Relaxed structures: Ge3Si7

One point defect at a time was put into Ge3Si7: Si vacancy (site 1 of 4); Si vacancy (site 2 of 4); Si vacancy (site 4 of 4). The perfect cell has 50 atoms. Its lattice was held, and the atoms relaxed.

Ge3Si7 (I-4m2), relaxed in PBEsol:
{"group": "I-4m2", "cell": {"a": 3.891, "c": 27.476}, "sites": [["Ge", "2d", 0, 0.5, 0.75], ["Ge", "4e", 0, 0, 0.1972], ["Si", "2a", 0, 0, 0], ["Si", "4e", 0, 0, 0.4022], ["Si", "4f", 0, 0.5, 0.1466], ["Si", "4f", 0, 0.5, 0.5489]]}

Ge3Si7 (I-4m2), relaxed in r2SCAN+rVV10:
{"group": "I-4m2", "cell": {"a": 3.887, "c": 27.466}, "sites": [["Ge", "2b", 0, 0, 0.5], ["Ge", "4f", 0, 0.5, 0.5526], ["Si", "2d", 0, 0.5, 0.75], ["Si", "4e", 0, 0, 0.1031], ["Si", "4e", 0, 0, 0.299], ["Si", "4f", 0, 0.5, 0.1519]]}

A neutral Si vacancy (site 1 of 4) in Ge3Si7 (I-4m2), 50-atom cell, relaxed in r2SCAN:
{"group": "I-4", "cell": {"a": 8.71, "c": 27.526}, "sites": [["Ge", "2c", 0, 0.5, 0.25], ["Ge", "4e", 0, 0, 0.1975], ["Ge", "8g", 0.0996, 0.6989, 0.6966], ["Ge", "8g", 0.0999, 0.6989, 0.3035], ["Ge", "8g", 0.1001, 0.2002, 0.7496], ["Si", "4e", 0, 0, 0.402], ["Si", "4f", 0, 0.5, 0.0492], ["Si", "4f", 0, 0.5, 0.6447], ["Si", "8g", 0.0969, 0.1938, 0.9563], ["Si", "8g", 0.0975, 0.7043, 0.9045], ["Si", "8g", 0.0991, 0.7056, 0.0957], ["Si", "8g", 0.0993, 0.6999, 0.4999], ["Si", "8g", 0.0994, 0.1985, 0.146], ["Si", "8g", 0.1006, 0.1991, 0.5491], ["Si", "8g", 0.1023, 0.2013, 0.3542]]}

A neutral Si vacancy (site 1 of 4) in Ge3Si7 (I-4m2), 50-atom cell, relaxed in PBEsol:
{"group": "I-4", "cell": {"a": 8.7, "c": 27.476}, "sites": [["Ge", "2c", 0, 0.5, 0.25], ["Ge", "4e", 0, 0, 0.1973], ["Ge", "8g", 0.0989, 0.6983, 0.696], ["Ge", "8g", 0.0996, 0.6985, 0.3042], ["Ge", "8g", 0.1003, 0.2003, 0.7495], ["Si", "4e", 0, 0, 0.4021], ["Si", "4f", 0, 0.5, 0.0491], ["Si", "4f", 0, 0.5, 0.6431], ["Si", "8g", 0.0914, 0.1825, 0.9606], ["Si", "8g", 0.0951, 0.7067, 0.906], ["Si", "8g", 0.0993, 0.709, 0.0943], ["Si", "8g", 0.0993, 0.198, 0.1452], ["Si", "8g", 0.1003, 0.1995, 0.549], ["Si", "8g", 0.1011, 0.6994, 0.5001], ["Si", "8g", 0.1039, 0.2023, 0.355]]}

A neutral Si vacancy (site 1 of 4) in Ge3Si7 (I-4m2), 50-atom cell, relaxed in r2SCAN+rVV10:
{"group": "I-4", "cell": {"a": 8.693, "c": 27.466}, "sites": [["Ge", "2c", 0, 0.5, 0.25], ["Ge", "4e", 0, 0, 0.1976], ["Ge", "8g", 0.0994, 0.6988, 0.6965], ["Ge", "8g", 0.0998, 0.6988, 0.3036], ["Ge", "8g", 0.1001, 0.2002, 0.7496], ["Si", "4e", 0, 0, 0.4019], ["Si", "4f", 0, 0.5, 0.0492], ["Si", "4f", 0, 0.5, 0.6445], ["Si", "8g", 0.0956, 0.1912, 0.9572], ["Si", "8g", 0.097, 0.7049, 0.9047], ["Si", "8g", 0.0991, 0.7065, 0.0955], ["Si", "8g", 0.0994, 0.1983, 0.146], ["Si", "8g", 0.0996, 0.6998, 0.4999], ["Si", "8g", 0.1005, 0.1991, 0.5491], ["Si", "8g", 0.1027, 0.2016, 0.3542]]}

A neutral Si vacancy (site 2 of 4) in Ge3Si7 (I-4m2), 50-atom cell, relaxed in r2SCAN:
49
Lattice="-7.7909 3.8954 0 3.8954 7.7909 0 -5.8432 -1.9477 -13.7628" pbc="T T T"
Ge -11.68 3.869 -13.729
Ge -7.796 3.885 -13.742
Ge -3.89 3.906 -13.742
Ge -7.797 7.817 -13.729
Ge -7.807 1.926 -12.289
Ge -3.898 1.938 -12.306
Ge -7.789 5.852 -12.306
Ge -3.88 5.864 -12.289
Ge -11.686 1.948 -12.181
Si -5.855 1.932 -10.902
Si -9.739 5.843 -10.918
Si -5.832 5.859 -10.902
Si -9.678 1.852 -10.775
Si -2.008 5.939 -10.775
Si -9.718 3.89 -9.569
Si -5.843 3.895 -9.616
Si -1.969 3.901 -9.569
Si -5.94 0.146 -9.369
Si -5.747 7.645 -9.369
Si -3.885 0.021 -8.222
Si -7.762 3.901 -8.235
Si -3.924 3.89 -8.235
Si -7.801 7.77 -8.222
Si -7.645 1.848 -7.086
Si -4.041 5.943 -7.086
Si -3.876 1.952 -6.861
Si -7.811 5.839 -6.861
Si 0 5.843 -6.903
Si -2.036 5.904 -5.668
Si -5.755 9.678 -5.668
Si -5.842 1.942 -5.564
Si -5.845 5.849 -5.564
Si -1.948 1.948 -5.518
Si -1.922 -0.048 -4.239
Si -5.843 3.895 -4.211
Si -1.974 3.944 -4.239
Si -5.829 7.8 -4.218
Si -1.962 7.782 -4.218
Si -7.789 3.892 -2.86
Si -3.897 3.899 -2.86
Si 0 3.925 -2.879
Si 0 7.762 -2.879
Si -3.895 7.791 -2.843
Ge -3.897 1.942 -1.468
Ge 0.002 1.954 -1.468
Ge -3.9 5.839 -1.443
Ge 0 5.843 -1.439
Ge -3.891 9.743 -1.443
Ge -1.948 1.948 -0.011

A neutral Si vacancy (site 2 of 4) in Ge3Si7 (I-4m2), 50-atom cell, relaxed in PBEsol:
49
Lattice="-7.7815 3.8907 0 3.8907 7.7815 0 -5.8361 -1.9454 -13.7379" pbc="T T T"
Ge -11.665 3.853 -13.695
Ge -7.786 3.882 -13.707
Ge -3.886 3.899 -13.707
Ge -7.789 7.819 -13.695
Ge -7.804 1.92 -12.251
Ge -3.902 1.927 -12.268
Ge -7.77 5.855 -12.268
Ge -3.868 5.861 -12.251
Ge -11.672 1.945 -12.116
Si -5.857 1.909 -10.853
Si -9.727 5.836 -10.89
Si -5.815 5.873 -10.853
Si -9.654 1.821 -10.71
Si -2.018 5.96 -10.71
Si -5.836 3.891 -9.598
Si -9.711 3.882 -9.545
Si -1.961 3.9 -9.545
Si -6.029 0.167 -9.253
Si -5.643 7.615 -9.253
Si -3.901 0.028 -8.212
Si -7.753 3.876 -8.211
Si -3.919 3.906 -8.211
Si -7.771 7.753 -8.212
Si -7.62 1.752 -7.162
Si -4.052 6.029 -7.162
Si 0 5.836 -6.895
Si -3.872 1.959 -6.847
Si -7.8 5.823 -6.847
Si -2.057 5.91 -5.696
Si -5.724 9.653 -5.696
Si -5.854 1.934 -5.579
Si -5.818 5.848 -5.579
Si -1.945 1.945 -5.507
Si -1.913 -0.063 -4.254
Si -1.977 3.954 -4.254
Si -5.836 3.891 -4.231
Si -5.82 7.794 -4.228
Si -1.962 7.769 -4.228
Si -7.777 3.89 -2.871
Si -3.895 3.892 -2.871
Si -0.002 3.927 -2.892
Si 0.002 7.745 -2.892
Si -3.891 7.781 -2.847
Ge -3.894 1.936 -1.476
Ge 0.003 1.954 -1.476
Ge -3.896 5.83 -1.444
Ge 0 5.836 -1.439
Ge -3.885 9.733 -1.444
Ge -1.945 1.945 -0.013

A neutral Si vacancy (site 2 of 4) in Ge3Si7 (I-4m2), 50-atom cell, relaxed in r2SCAN+rVV10:
49
Lattice="-7.7749 3.8875 0 3.8875 7.7749 0 -5.8312 -1.9437 -13.7332" pbc="T T T"
Ge -11.656 3.857 -13.696
Ge -7.781 3.877 -13.71
Ge -3.881 3.898 -13.71
Ge -7.782 7.805 -13.696
Ge -7.793 1.921 -12.261
Ge -3.891 1.932 -12.279
Ge -7.771 5.843 -12.279
Ge -3.869 5.854 -12.261
Ge -11.662 1.944 -12.143
Si -5.844 1.924 -10.878
Si -9.719 5.831 -10.897
Si -5.818 5.851 -10.878
Si -9.653 1.838 -10.741
Si -2.009 5.937 -10.741
Si -5.831 3.887 -9.602
Si -9.698 3.881 -9.55
Si -1.964 3.893 -9.55
Si -5.951 0.159 -9.322
Si -5.712 7.616 -9.322
Si -3.879 0.025 -8.206
Si -7.745 3.887 -8.218
Si -3.918 3.888 -8.218
Si -7.783 7.75 -8.206
Si -7.617 1.817 -7.098
Si -4.045 5.958 -7.098
Si 0 5.831 -6.89
Si -3.866 1.953 -6.845
Si -7.796 5.822 -6.845
Si -2.04 5.898 -5.668
Si -5.735 9.652 -5.668
Si -5.832 1.937 -5.555
Si -5.83 5.838 -5.555
Si -1.944 1.944 -5.502
Si -1.915 -0.054 -4.235
Si -5.831 3.887 -4.205
Si -1.972 3.942 -4.235
Si -5.816 7.786 -4.21
Si -1.959 7.764 -4.21
Si -7.773 3.885 -2.854
Si -3.889 3.89 -2.854
Si -0.001 3.92 -2.874
Si 0.001 7.742 -2.874
Si -3.887 7.775 -2.834
Ge -3.89 1.937 -1.465
Ge 0.003 1.951 -1.465
Ge -3.893 5.826 -1.437
Ge 0 5.831 -1.432
Ge -3.882 9.724 -1.437
Ge -1.944 1.944 -0.013

A neutral Si vacancy (site 4 of 4) in Ge3Si7 (I-4m2), 50-atom cell, relaxed in r2SCAN:
49
Lattice="-7.7909 3.8954 0 3.8954 7.7909 0 -5.8432 -1.9477 -13.7628" pbc="T T T"
Ge -7.686 -0.003 -13.752
Ge -4.004 3.832 -13.748
Ge -11.24 3.857 -13.743
Ge -8.238 3.859 -13.744
Ge -7.79 7.76 -13.743
Ge -11.661 1.925 -12.287
Ge -7.804 1.931 -12.28
Ge -3.882 1.895 -12.282
Ge -7.815 5.799 -12.293
Ge -3.897 5.811 -12.326
Si -9.737 1.863 -10.87
Si -5.843 1.912 -10.896
Si -5.84 5.788 -10.916
Si -1.953 5.827 -10.917
Si -9.739 5.858 -10.873
Si -5.858 -0.034 -9.553
Si -9.739 3.86 -9.582
Si -5.829 3.859 -9.552
Si -1.948 3.898 -9.538
Si -5.843 7.718 -9.537
Si -3.887 -0.034 -8.224
Si -7.802 3.857 -8.224
Si -3.892 3.874 -8.185
Si -3.898 7.744 -8.185
Si -7.79 7.754 -8.202
Si -7.792 1.923 -6.857
Si -3.894 1.904 -6.859
Si -7.826 5.799 -6.872
Si 0.034 5.812 -6.874
Si -3.896 5.809 -6.823
Si -5.841 1.914 -5.514
Si -1.966 1.902 -5.487
Si -5.894 5.808 -5.53
Si -1.897 5.807 -5.53
Si -5.828 9.715 -5.49
Si -5.835 3.872 -4.166
Si -1.949 3.877 -4.16
Si -5.869 7.741 -4.174
Si -1.934 7.747 -4.181
Si -1.943 -0.035 -4.111
Si -7.758 3.782 -2.793
Si -0.007 3.861 -2.803
Si -3.891 4.177 -2.846
Ge -3.903 7.357 -2.818
Si -0.024 7.834 -2.797
Ge 0.231 1.883 -1.396
Ge -3.855 2.109 -1.448
Ge -0.232 5.841 -1.397
Ge -3.937 9.523 -1.432

A neutral Si vacancy (site 4 of 4) in Ge3Si7 (I-4m2), 50-atom cell, relaxed in PBEsol:
49
Lattice="-7.7815 3.8907 0 3.8907 7.7815 0 -5.8361 -1.9454 -13.7379" pbc="T T T"
Ge -7.677 -0.001 -13.731
Ge -4.001 3.82 -13.729
Ge -7.78 7.747 -13.723
Ge -11.648 1.94 -12.281
Ge -7.795 1.946 -12.27
Ge -3.879 1.869 -12.275
Ge -7.807 5.767 -12.292
Ge -3.892 5.801 -12.305
Si -9.727 1.861 -10.855
Si -5.837 1.909 -10.879
Si -9.727 5.845 -10.861
Si -5.837 5.774 -10.9
Si -1.948 5.823 -10.898
Si -9.729 3.855 -9.567
Si -5.855 -0.033 -9.531
Si -5.819 3.852 -9.53
Si -1.944 3.891 -9.524
Si -5.836 7.705 -9.522
Si -3.882 -0.034 -8.207
Si -7.795 3.855 -8.207
Si -3.885 3.87 -8.165
Si -7.78 7.743 -8.185
Si -3.895 7.735 -8.162
Si -7.821 5.795 -6.851
Si 0.037 5.803 -6.857
Si -7.779 1.927 -6.837
Si -3.892 1.899 -6.84
Si -3.89 5.803 -6.801
Si -5.832 1.918 -5.487
Si -1.969 1.908 -5.467
Si -5.888 5.803 -5.511
Si -1.893 5.804 -5.512
Si -5.817 9.702 -5.474
Si -5.844 7.732 -4.153
Si -1.948 7.739 -4.157
Si -1.941 -0.033 -4.103
Si -5.811 3.877 -4.138
Si -1.962 3.882 -4.135
Si -7.748 3.772 -2.79
Si -0.005 3.858 -2.806
Si -3.883 4.244 -2.785
Ge -3.899 7.275 -2.761
Si -0.026 7.833 -2.794
Ge -3.849 2.126 -1.457
Ge 0.232 1.88 -1.398
Ge -0.233 5.837 -1.401
Ge -3.932 9.495 -1.443
Ge -2.435 5.788 -0.05
Ge -5.349 5.794 -0.047

A neutral Si vacancy (site 4 of 4) in Ge3Si7 (I-4m2), 50-atom cell, relaxed in r2SCAN+rVV10:
49
Lattice="-7.7749 3.8875 0 3.8875 7.7749 0 -5.8312 -1.9437 -13.7332" pbc="T T T"
Ge -7.668 -0.002 -13.725
Ge -11.204 3.85 -13.725
Ge -8.233 3.848 -13.725
Ge -3.998 3.823 -13.721
Ge -7.773 7.743 -13.715
Ge -11.638 1.924 -12.267
Ge -7.788 1.93 -12.258
Ge -3.874 1.888 -12.26
Ge -7.799 5.783 -12.273
Ge -3.889 5.798 -12.304
Si -9.718 1.857 -10.85
Si -5.831 1.908 -10.877
Si -9.719 5.847 -10.853
Si -5.828 5.774 -10.898
Si -1.949 5.817 -10.899
Si -9.72 3.852 -9.566
Si -5.847 -0.034 -9.534
Si -5.816 3.851 -9.533
Si -1.943 3.891 -9.521
Si -5.831 7.7 -9.519
Si -3.879 -0.034 -8.208
Si -7.787 3.85 -8.209
Si -3.884 3.866 -8.167
Si -7.774 7.737 -8.185
Si -3.89 7.728 -8.166
Si -7.813 5.788 -6.856
Si 0.036 5.8 -6.859
Si -7.775 1.92 -6.841
Si -3.887 1.898 -6.843
Si -3.888 5.797 -6.805
Si -5.829 1.911 -5.497
Si -1.964 1.899 -5.471
Si -5.884 5.796 -5.516
Si -1.891 5.796 -5.517
Si -5.814 9.695 -5.474
Si -5.82 3.866 -4.151
Si -5.855 7.724 -4.16
Si -1.934 7.73 -4.166
Si -1.939 -0.035 -4.097
Si -1.947 3.871 -4.145
Si -7.741 3.77 -2.783
Si -0.006 3.853 -2.793
Si -3.881 4.193 -2.827
Ge -3.896 7.321 -2.801
Si -0.026 7.823 -2.786
Ge 0.235 1.877 -1.39
Ge -3.846 2.114 -1.445
Ge -0.236 5.831 -1.392
Ge -3.93 9.494 -1.43
